Relaxed structures: Ag2GeS3

In Ag2GeS3, one S atom in 18 (next to 2 Ag and 2 Ge) was replaced by C, O or Te. All runs used one cell of 36 atoms, in which the atoms and the lattice relaxed.

Ag2GeS3 (Cm), relaxed in HSE06 (our DFT code):
{"group": "Cm", "cell": {"a": 7.069, "b": 11.957, "c": 6.443, "beta": 90.0}, "sites": [["Ag", "4b", 0.148, 0.1572, 0.0008], ["Ag", "4b", 0.352, 0.3427, 0.5009], ["Ge", "2a", 0.1584, 0.5, 0.0276], ["Ge", "2a", 0.3417, 0, 0.5276], ["S", "2a", 0.1395, 0.5, 0.6648], ["S", "2a", 0.3606, 0, 0.1648], ["S", "4b", 0.1973, 0.1544, 0.6094], ["S", "4b", 0.3027, 0.3456, 0.1094]]}

Ag2GeS3 (Cm), relaxed in optPBE-vdW (VASP):
{"group": "Cm", "cell": {"a": 7.115, "b": 11.946, "c": 6.569, "beta": 90.01}, "sites": [["Ag", "4b", 0.1442, 0.1549, 0.9967], ["Ag", "4b", 0.3557, 0.345, 0.4969], ["Ge", "2a", 0.1582, 0.5, 0.029], ["Ge", "2a", 0.342, 0, 0.5289], ["S", "2a", 0.1435, 0.5, 0.6655], ["S", "2a", 0.3567, 0, 0.1654], ["S", "4b", 0.197, 0.1572, 0.6123], ["S", "4b", 0.303, 0.3427, 0.1125]]}

Ag2GeS3 (Cm), relaxed in r2SCAN+rVV10+SOC (our DFT code):
{"group": "Cm", "cell": {"a": 7.027, "b": 11.657, "c": 6.421, "beta": 90.01}, "sites": [["Ag", "4b", 0.1422, 0.1517, 0.9981], ["Ag", "4b", 0.3576, 0.3481, 0.4983], ["Ge", "2a", 0.1584, 0.5, 0.0286], ["Ge", "2a", 0.3418, 0, 0.5286], ["S", "2a", 0.1414, 0.5, 0.6652], ["S", "2a", 0.3588, 0, 0.1652], ["S", "4b", 0.1976, 0.1586, 0.6113], ["S", "4b", 0.3023, 0.3414, 0.1114]]}

C substituting for S (next to 2 Ag and 2 Ge) in Ag2GeS3 (Cm), 1 in 18, relaxed in HSE06 (our DFT code):
36
Lattice="-5.9335 3.604 -6.3556 5.9335 3.604 -6.3556 0 -6.9304 -6.2119" pbc="T T T"
Ge 0 2.69 -16.065
Ag -1.808 -0.583 -15.719
Ag 1.808 -0.583 -15.719
S 0 2.714 -13.731
S -1.871 -1.305 -13.292
S 1.871 -1.305 -13.292
Ag -4.528 -2.219 -13.092
Ag 4.528 -2.219 -13.092
Ge 0 4.788 -12.773
Ge 0 -2.278 -12.714
Ag -1.843 1.152 -12.718
Ag 1.843 1.152 -12.718
S 0 4.614 -10.472
S 0 -2.335 -10.412
S -4.135 -1.925 -10.396
S 4.135 -1.925 -10.396
S -1.853 1.519 -10.193
S 1.853 1.519 -10.193
Ge 0 2.491 -9.626
Ag -1.968 -0.9 -9.474
Ag 1.968 -0.9 -9.474
Ag -4.027 2.654 -9.407
Ag 4.027 2.654 -9.407
Ge 0 -4.342 -9.293
C 0 -4.266 -7.316
S 0 2.53 -7.302
S -1.83 -1.378 -6.988
S 1.83 -1.378 -6.988
S -4.064 2.221 -6.876
S 4.064 2.221 -6.876
Ge 0 -2.493 -6.497
Ag -1.824 1.002 -6.141
Ag 1.824 1.002 -6.141
S 0 -2.409 -4.145
S -1.838 1.524 -3.651
S 1.838 1.524 -3.651

C substituting for S (next to 2 Ag and 2 Ge) in Ag2GeS3 (Cm), 1 in 18, relaxed in PBEsol (our DFT code):
36
Lattice="-5.7117 3.5694 -6.3874 5.7117 3.5694 -6.3874 0 -6.788 -6.1986" pbc="T T T"
Ge 0 2.672 -16.131
Ag -1.737 -0.568 -15.739
Ag 1.737 -0.568 -15.739
S 0 2.698 -13.775
S -1.878 -1.125 -13.332
S 1.878 -1.125 -13.332
Ag -4.321 -2.142 -13.102
Ag 4.321 -2.142 -13.102
Ge 0 4.779 -12.829
Ge 0 -2.138 -12.735
Ag -1.734 1.261 -12.688
Ag 1.734 1.261 -12.688
S 0 4.611 -10.521
S 0 -2.241 -10.429
S -3.915 -1.942 -10.42
S 3.915 -1.942 -10.42
S -1.882 1.493 -10.228
S 1.882 1.493 -10.228
Ge 0 2.466 -9.703
Ag -1.869 -0.853 -9.462
Ag 1.869 -0.853 -9.462
Ge 0 -4.27 -9.276
Ag -3.978 2.687 -9.333
Ag 3.978 2.687 -9.333
S 0 2.539 -7.375
C 0 -4.204 -7.312
S -1.813 -1.27 -7.033
S 1.813 -1.27 -7.033
S -3.813 2.23 -6.906
S 3.813 2.23 -6.906
Ge 0 -2.445 -6.528
Ag -1.61 1.026 -6.19
Ag 1.61 1.026 -6.19
S 0 -2.342 -4.153
S -1.815 1.442 -3.78
S 1.815 1.442 -3.78

C substituting for S (next to 2 Ag and 2 Ge) in Ag2GeS3 (Cm), 1 in 18, relaxed in r2SCAN (our DFT code):
36
Lattice="-5.8221 3.6492 -6.3853 5.8221 3.6492 -6.3853 0 -6.8921 -6.1699" pbc="T T T"
Ge 0 2.811 -16.107
Ag -1.76 -0.419 -15.664
Ag 1.76 -0.419 -15.664
S 0 2.82 -13.765
S -1.865 -1.235 -13.283
S 1.865 -1.235 -13.283
Ag -4.43 -2.163 -13.089
Ag 4.43 -2.163 -13.089
Ag -1.738 1.214 -12.771
Ag 1.738 1.214 -12.771
Ge 0 4.888 -12.795
Ge 0 -2.226 -12.683
S 0 4.707 -10.495
S 0 -2.275 -10.388
S -4.022 -1.866 -10.385
S 4.022 -1.866 -10.385
S -1.86 1.602 -10.249
S 1.86 1.602 -10.249
Ge 0 2.565 -9.678
Ag -1.898 -0.758 -9.445
Ag 1.898 -0.758 -9.445
Ag -3.994 2.805 -9.374
Ag 3.994 2.805 -9.374
Ge 0 -4.298 -9.256
C 0 -4.256 -7.289
S 0 2.558 -7.348
S -1.826 -1.362 -7.004
S 1.826 -1.362 -7.004
S -3.941 2.257 -6.89
S 3.941 2.257 -6.89
Ge 0 -2.494 -6.494
Ag -1.714 0.986 -6.178
Ag 1.714 0.986 -6.178
S 0 -2.377 -4.132
S -1.835 1.551 -3.736
S 1.835 1.551 -3.736

C substituting for S (next to 2 Ag and 2 Ge) in Ag2GeS3 (Cm), 1 in 18, relaxed in optPBE-vdW (VASP):
36
Lattice="-5.8851 3.6824 -6.4918 5.8851 3.6824 -6.4918 0 -6.9693 -6.2816" pbc="T T T"
Ge 0 2.833 -16.39
Ag -1.774 -0.417 -15.914
Ag 1.774 -0.417 -15.914
S 0 2.832 -14.005
S -1.895 -1.257 -13.519
S 1.895 -1.257 -13.519
Ag -4.477 -2.204 -13.31
Ag 4.477 -2.204 -13.31
Ag -1.764 1.213 -12.97
Ag 1.764 1.213 -12.97
Ge 0 4.932 -13.017
Ge 0 -2.267 -12.91
S 0 4.761 -10.678
S 0 -2.298 -10.575
S -4.061 -1.895 -10.577
S 4.061 -1.895 -10.577
S -1.893 1.615 -10.433
S 1.893 1.615 -10.433
Ge 0 2.587 -9.852
Ag -1.923 -0.764 -9.609
Ag 1.923 -0.764 -9.609
Ag -4.034 2.843 -9.502
Ag 4.034 2.843 -9.502
Ge 0 -4.351 -9.419
S 0 2.566 -7.482
C 0 -4.321 -7.424
S -1.851 -1.384 -7.148
S 1.851 -1.384 -7.148
S -3.967 2.272 -7.004
S 3.967 2.272 -7.004
Ge 0 -2.535 -6.622
Ag -1.708 0.959 -6.252
Ag 1.708 0.959 -6.252
S 0 -2.393 -4.22
S -1.865 1.569 -3.806
S 1.865 1.569 -3.806

C substituting for S (next to 2 Ag and 2 Ge) in Ag2GeS3 (Cm), 1 in 18, relaxed in r2SCAN+rVV10+SOC (our DFT code):
36
Lattice="-5.7301 3.6751 -6.3627 5.7301 3.6751 -6.3627 0 -6.8645 -6.1039" pbc="T T T"
Ge 0 2.891 -16.031
Ag -1.711 -0.3 -15.536
Ag 1.711 -0.3 -15.536
S 0 2.9 -13.701
S -1.852 -1.209 -13.201
S 1.852 -1.209 -13.201
Ag -4.352 -2.125 -12.998
Ag 4.352 -2.125 -12.998
Ag -1.639 1.222 -12.727
Ag 1.639 1.222 -12.727
Ge 0 4.956 -12.729
Ge 0 -2.206 -12.582
S 0 4.762 -10.437
S 0 -2.24 -10.3
S -3.929 -1.811 -10.316
S 3.929 -1.811 -10.316
S -1.856 1.657 -10.225
S 1.856 1.657 -10.225
Ge 0 2.617 -9.645
Ag -1.833 -0.65 -9.351
Ag 1.833 -0.65 -9.351
Ag -3.953 2.892 -9.308
Ag 3.953 2.892 -9.308
Ge 0 -4.268 -9.185
S 0 2.566 -7.326
C 0 -4.247 -7.222
S -1.827 -1.373 -6.962
S 1.827 -1.373 -6.962
S -3.849 2.287 -6.853
S 3.849 2.287 -6.853
Ge 0 -2.488 -6.438
Ag -1.658 0.962 -6.167
Ag 1.658 0.962 -6.167
S 0 -2.351 -4.09
S -1.833 1.572 -3.75
S 1.833 1.572 -3.75

O substituting for S (next to 2 Ag and 2 Ge) in Ag2GeS3 (Cm), 1 in 18, relaxed in HSE06 (our DFT code):
36
Lattice="-6.0214 3.6448 -6.3601 6.0214 3.6448 -6.3601 0 -7.0253 -6.2211" pbc="T T T"
Ge 0 2.647 -16.09
Ag -1.869 -0.728 -15.761
Ag 1.869 -0.728 -15.761
S 0 2.639 -13.745
S -1.845 -1.258 -13.266
S 1.845 -1.258 -13.266
Ge 0 4.733 -12.852
Ge 0 -2.266 -12.701
Ag -1.965 1.234 -12.739
Ag 1.965 1.234 -12.739
Ag -3.762 -2.754 -12.586
Ag 3.762 -2.754 -12.586
S 0 4.704 -10.529
S 0 -2.331 -10.397
S -4.155 -1.997 -10.221
S 4.155 -1.997 -10.221
S -1.868 1.621 -10.209
S 1.868 1.621 -10.209
Ge 0 2.583 -9.654
Ag -4.198 2.68 -9.616
Ag 4.198 2.68 -9.616
Ag -1.965 -0.792 -9.496
Ag 1.965 -0.792 -9.496
Ge 0 -4.36 -9.316
O 0 -3.911 -7.573
S 0 2.645 -7.311
S -4.14 1.983 -7.13
S 4.14 1.983 -7.13
S -1.843 -1.265 -7
S 1.843 -1.265 -7
Ge 0 -2.379 -6.662
Ag -1.817 1.133 -6.102
Ag 1.817 1.133 -6.102
S 0 -2.567 -4.296
S -1.82 1.562 -3.603
S 1.82 1.562 -3.603

O substituting for S (next to 2 Ag and 2 Ge) in Ag2GeS3 (Cm), 1 in 18, relaxed in PBEsol (our DFT code):
36
Lattice="-5.8909 3.5411 -6.3667 5.8909 3.5411 -6.3667 0 -6.8387 -6.2353" pbc="T T T"
Ge 0 2.531 -16.106
Ag -1.811 -0.782 -15.752
Ag 1.811 -0.782 -15.752
S 0 2.48 -13.74
S -1.865 -1.175 -13.296
S 1.865 -1.175 -13.296
Ge 0 4.596 -12.872
Ge 0 -2.175 -12.721
Ag -1.936 1.249 -12.73
Ag 1.936 1.249 -12.73
Ag -3.592 -2.757 -12.513
Ag 3.592 -2.757 -12.513
S 0 4.63 -10.535
S 0 -2.209 -10.399
S -1.884 1.531 -10.25
S 1.884 1.531 -10.25
S -4.001 -2.002 -10.222
S 4.001 -2.002 -10.222
Ge 0 2.491 -9.674
Ag -4.142 2.561 -9.646
Ag 4.142 2.561 -9.646
Ag -1.9 -0.806 -9.477
Ag 1.9 -0.806 -9.477
Ge 0 -4.265 -9.348
O 0 -3.857 -7.582
S 0 2.531 -7.312
S -4.009 1.937 -7.215
S 4.009 1.937 -7.215
S -1.841 -1.146 -7.023
S 1.841 -1.146 -7.023
Ge 0 -2.295 -6.691
Ag -1.788 1.219 -6.117
Ag 1.788 1.219 -6.117
S 0 -2.464 -4.313
S -1.829 1.466 -3.664
S 1.829 1.466 -3.664

O substituting for S (next to 2 Ag and 2 Ge) in Ag2GeS3 (Cm), 1 in 18, relaxed in r2SCAN (our DFT code):
36
Lattice="-5.9699 3.6423 -6.2851 5.9699 3.6423 -6.2851 0 -7.0216 -6.1483" pbc="T T T"
Ge 0 2.668 -15.926
Ag -1.763 -0.589 -15.551
Ag 1.763 -0.589 -15.551
S 0 2.56 -13.583
S -1.839 -1.292 -13.119
S 1.839 -1.292 -13.119
Ge 0 4.669 -12.69
Ag -3.764 -2.819 -12.6
Ag 3.764 -2.819 -12.6
Ag -1.973 1.178 -12.635
Ag 1.973 1.178 -12.635
Ge 0 -2.304 -12.524
S 0 4.707 -10.368
S 0 -2.3 -10.222
S -4.122 -1.958 -10.245
S 4.122 -1.958 -10.245
S -1.869 1.626 -10.108
S 1.869 1.626 -10.108
Ge 0 2.573 -9.514
Ag -4.125 2.764 -9.507
Ag 4.125 2.764 -9.507
Ag -1.992 -0.775 -9.427
Ag 1.992 -0.775 -9.427
Ge 0 -4.33 -9.142
O 0 -3.925 -7.386
S 0 2.587 -7.164
S -4.072 1.874 -7.062
S 4.072 1.874 -7.062
S -1.842 -1.251 -6.935
S 1.842 -1.251 -6.935
Ge 0 -2.357 -6.532
Ag -1.776 1.066 -5.915
Ag 1.776 1.066 -5.915
S 0 -2.495 -4.188
S -1.851 1.625 -3.472
S 1.851 1.625 -3.472

O substituting for S (next to 2 Ag and 2 Ge) in Ag2GeS3 (Cm), 1 in 18, relaxed in optPBE-vdW (VASP):
36
Lattice="-6.0121 3.7011 -6.4011 6.0121 3.7011 -6.4011 0 -7.0936 -6.2382" pbc="T T T"
Ge 0 2.751 -16.219
Ag -1.728 -0.491 -15.747
Ag 1.728 -0.491 -15.747
S 0 2.61 -13.836
S -1.87 -1.301 -13.342
S 1.87 -1.301 -13.342
Ge 0 4.75 -12.92
Ag -3.875 -2.816 -12.85
Ag 3.875 -2.816 -12.85
Ag -1.983 1.199 -12.847
Ag 1.983 1.199 -12.847
Ge 0 -2.328 -12.739
S 0 4.79 -10.56
S -4.146 -1.961 -10.45
S 4.146 -1.961 -10.45
S 0 -2.298 -10.398
S -1.902 1.672 -10.3
S 1.902 1.672 -10.3
Ge 0 2.625 -9.694
Ag -2.011 -0.742 -9.591
Ag 2.011 -0.742 -9.591
Ag -4.156 2.865 -9.617
Ag 4.156 2.865 -9.617
Ge 0 -4.361 -9.301
O 0 -3.992 -7.498
S 0 2.608 -7.302
S -4.081 1.896 -7.185
S 4.081 1.896 -7.185
S -1.866 -1.263 -7.081
S 1.866 -1.263 -7.081
Ge 0 -2.384 -6.643
Ag -1.759 1.028 -5.98
Ag 1.759 1.028 -5.98
S 0 -2.495 -4.258
S -1.894 1.679 -3.551
S 1.894 1.679 -3.551

Te substituting for S (next to 2 Ag and 2 Ge) in Ag2GeS3 (Cm), 1 in 18, relaxed in HSE06 (our DFT code):
36
Lattice="-5.9968 3.4983 -6.5033 5.9968 3.4983 -6.5033 0 -7.1451 -6.5814" pbc="T T T"
Ag -1.952 -1.233 -16.37
Ag 1.952 -1.233 -16.37
Ge 0 2.318 -16.427
S 0 2.464 -14.084
S -1.854 -1.472 -13.819
S 1.854 -1.472 -13.819
Ge 0 -2.481 -13.312
Ge 0 4.578 -13.219
Ag -1.921 0.958 -13.033
Ag 1.921 0.958 -13.033
Ag -3.878 -2.73 -12.851
Ag 3.878 -2.73 -12.851
S 0 -2.642 -10.976
S 0 4.479 -10.873
S -1.84 1.324 -10.502
S 1.84 1.324 -10.502
S -4.128 -2.211 -10.382
S 4.128 -2.211 -10.382
Ge 0 -4.779 -10.166
Ge 0 2.372 -9.994
Ag -1.806 -1.127 -9.768
Ag 1.806 -1.127 -9.768
Ag -4.073 2.472 -9.785
Ag 4.073 2.472 -9.785
S 0 2.559 -7.655
Te 0 -4.816 -7.539
S -4.151 2.097 -7.267
S 4.151 2.097 -7.267
S -1.842 -1.415 -7.233
S 1.842 -1.415 -7.233
Ag -1.871 1.036 -6.658
Ag 1.871 1.036 -6.658
Ge 0 -2.408 -6.619
S 0 -2.55 -4.281
S -1.854 1.356 -4.138
S 1.854 1.356 -4.138

Te substituting for S (next to 2 Ag and 2 Ge) in Ag2GeS3 (Cm), 1 in 18, relaxed in PBEsol (our DFT code):
36
Lattice="-5.857 3.4188 -6.4766 5.857 3.4188 -6.4766 0 -6.9728 -6.5495" pbc="T T T"
Ge 0 2.245 -16.368
Ag -1.894 -1.24 -16.287
Ag 1.894 -1.24 -16.287
S 0 2.368 -14.011
S -1.872 -1.369 -13.786
S 1.872 -1.369 -13.786
Ge 0 -2.37 -13.268
Ge 0 4.506 -13.165
Ag -1.86 0.994 -12.975
Ag 1.86 0.994 -12.975
Ag -3.766 -2.651 -12.741
Ag 3.766 -2.651 -12.741
S 0 -2.53 -10.921
S 0 4.435 -10.805
S -1.849 1.241 -10.496
S 1.849 1.241 -10.496
S -3.961 -2.202 -10.332
S 3.961 -2.202 -10.332
Ge 0 -4.685 -10.108
Ge 0 2.298 -9.965
Ag -1.702 -1.13 -9.71
Ag 1.702 -1.13 -9.71
Ag -3.991 2.365 -9.73
Ag 3.991 2.365 -9.73
S 0 2.473 -7.62
Te 0 -4.752 -7.481
S -3.996 2.099 -7.265
S 3.996 2.099 -7.265
S -1.849 -1.318 -7.24
S 1.849 -1.318 -7.24
Ge 0 -2.322 -6.606
Ag -1.788 1.064 -6.597
Ag 1.788 1.064 -6.597
S 0 -2.44 -4.255
S -1.86 1.262 -4.132
S 1.86 1.262 -4.132

Te substituting for S (next to 2 Ag and 2 Ge) in Ag2GeS3 (Cm), 1 in 18, relaxed in r2SCAN (our DFT code):
36
Lattice="-5.9286 3.4691 -6.4897 5.9286 3.4691 -6.4897 0 -7.1337 -6.5936" pbc="T T T"
Ag -1.919 -1.245 -16.388
Ag 1.919 -1.245 -16.388
Ge 0 2.279 -16.395
S 0 2.41 -14.049
S -1.866 -1.499 -13.836
S 1.866 -1.499 -13.836
Ge 0 -2.488 -13.326
Ge 0 4.535 -13.201
Ag -1.877 0.895 -13.02
Ag 1.877 0.895 -13.02
Ag -3.822 -2.81 -12.777
Ag 3.822 -2.81 -12.777
S 0 -2.644 -10.982
S 0 4.463 -10.85
S -1.84 1.293 -10.507
S 1.84 1.293 -10.507
S -4.043 -2.204 -10.353
S 4.043 -2.204 -10.353
Ge 0 -4.786 -10.159
Ge 0 2.345 -9.99
Ag -4.04 2.453 -9.776
Ag 4.04 2.453 -9.776
Ag -1.703 -1.129 -9.749
Ag 1.703 -1.129 -9.749
S 0 2.53 -7.651
Te 0 -4.852 -7.525
S -4.077 2.074 -7.274
S 4.077 2.074 -7.274
S -1.842 -1.429 -7.238
S 1.842 -1.429 -7.238
Ag -1.809 1.002 -6.658
Ag 1.809 1.002 -6.658
Ge 0 -2.429 -6.618
S 0 -2.526 -4.275
S -1.851 1.339 -4.151
S 1.851 1.339 -4.151

Te substituting for S (next to 2 Ag and 2 Ge) in Ag2GeS3 (Cm), 1 in 18, relaxed in optPBE-vdW (VASP):
36
Lattice="-5.9925 3.5129 -6.618 5.9925 3.5129 -6.618 0 -7.1974 -6.7095" pbc="T T T"
Ag -1.951 -1.25 -16.668
Ag 1.951 -1.25 -16.668
Ge 0 2.317 -16.722
S 0 2.444 -14.332
S -1.897 -1.492 -14.099
S 1.897 -1.492 -14.099
Ge 0 -2.494 -13.58
Ge 0 4.601 -13.464
Ag -1.89 0.919 -13.25
Ag 1.89 0.919 -13.25
Ag -3.874 -2.811 -13.003
Ag 3.874 -2.811 -13.003
S 0 -2.64 -11.195
S 0 4.535 -11.068
S -1.871 1.319 -10.716
S 1.871 1.319 -10.716
S -4.076 -2.228 -10.552
S 4.076 -2.228 -10.552
Ge 0 -4.816 -10.356
Ge 0 2.383 -10.19
Ag -1.727 -1.114 -9.915
Ag 1.727 -1.114 -9.915
Ag -4.09 2.506 -9.947
Ag 4.09 2.506 -9.947
S 0 2.554 -7.807
Te 0 -4.909 -7.676
S -1.872 -1.439 -7.384
S 1.872 -1.439 -7.384
S -4.115 2.117 -7.423
S 4.115 2.117 -7.423
Ag -1.837 1.012 -6.784
Ag 1.837 1.012 -6.784
Ge 0 -2.449 -6.749
S 0 -2.541 -4.363
S -1.876 1.353 -4.251
S 1.876 1.353 -4.251

Te substituting for S (next to 2 Ag and 2 Ge) in Ag2GeS3 (Cm), 1 in 18, relaxed in r2SCAN+rVV10+SOC (our DFT code):
36
Lattice="-5.8528 3.4426 -6.4428 5.8528 3.4426 -6.4428 0 -7.1342 -6.5755" pbc="T T T"
Ag -1.874 -1.238 -16.323
Ag 1.874 -1.238 -16.323
Ge 0 2.248 -16.284
S 0 2.366 -13.95
S -1.874 -1.548 -13.783
S 1.874 -1.548 -13.783
Ge 0 -2.516 -13.276
Ge 0 4.487 -13.115
Ag -1.821 0.805 -12.935
Ag 1.821 0.805 -12.935
Ag -3.774 -2.904 -12.656
Ag 3.774 -2.904 -12.656
S 0 -2.66 -10.94
S 0 4.44 -10.778
S -1.836 1.278 -10.452
S 1.836 1.278 -10.452
S -3.959 -2.184 -10.283
S 3.959 -2.184 -10.283
Ge 0 -4.793 -10.109
Ge 0 2.326 -9.932
Ag -1.615 -1.115 -9.687
Ag 1.615 -1.115 -9.687
Ag -4.01 2.456 -9.711
Ag 4.01 2.456 -9.711
S 0 2.506 -7.608
Te 0 -4.89 -7.483
S -1.84 -1.472 -7.206
S 1.84 -1.472 -7.206
S -3.997 2.038 -7.237
S 3.997 2.038 -7.237
Ge 0 -2.468 -6.584
Ag -1.743 0.933 -6.62
Ag 1.743 0.933 -6.62
S 0 -2.514 -4.252
S -1.845 1.341 -4.138
S 1.845 1.341 -4.138
